Gd2Zr2O7 (C2/m)

The starting structure is a calculated one from the Alexandria database (agm002232033).

How was it computed?
The geometry is from PBEsol (VASP, 520 eV cutoff) under symmetry constraints. Single-point runs followed with the hybrid HSE06 (VASP). Values from the machine-learned potential SevenNet-0+D3(BJ) follow a separate relaxation.

Computing times, on virtual CPUs of a shared Intel Xeon server
Method | k-points | One run
PBEsol (VASP) | 4×4×5 | 2.5 min on 16 CPUs
M08-SO (VASP) | 3×3×3 | 33 min on 16 CPUs
HSE06 (VASP) | 3×3×3 | 20 min on 16 CPUs
SevenNet-0+D3(BJ) | n/a | under 1 s on 1 CPU
One run is the wall time to compute the 11-atom cell from scratch, at fixed geometry with those k-points, plus any analysis of its bands, orbitals and charges, which differs between methods.

PBEsol: Without U the 4f levels lie too near the Fermi level. HSE06: An open 4f shell can settle in one of several states. The spins were started parallel, and another order may lie lower.

Where are the atoms?
The crystal is monoclinic (C2/m). Its primitive cell in extended XYZ format, in Å:
11
Lattice="3.4829 -4.7605 0.0201 3.4829 4.7605 0.0201 -0.9812 0 5.4795" pbc="T T T"
O -0.491 0 2.74
O 2.372 0 4.012
O 3.613 0 1.508
O 1.424 1.645 1.116
O 4.56 -1.645 4.403
O 4.56 1.645 4.403
O 1.424 -1.645 1.116
Zr 1.397 0 2.209
Zr 4.587 0 3.311
Gd 3.483 -1.824 0.02
Gd 3.483 1.824 0.02

What is known of its stability?
At 0 K, SevenNet-0+D3(BJ) finds it unstable against strain.

What does the calculation predict?
Method | Band gap (eV) | Formation energy (eV/atom) | Spin moment per atom (μB) | Volume per atom (Å³)
PBEsol | 3.48 | −3.487 | 1.27 | 16.54
HSE06 | 5.72 | n/a | 1.27 | n/a
SevenNet-0+D3(BJ) | n/a | −3.406 | n/a | 16.79

In PBEsol the valence edge is mainly O p and Gd f; the conduction edge is mainly Gd f. M08-SO typically makes a semiconductor's gap 1.7 eV too wide. The hybrid M08-SO in the program VASP disagrees on the band gap, giving 7.94 eV.

What has been measured?
A sample of this composition has been made, with a cell that fits Fd-3m (Masud et al., 2019).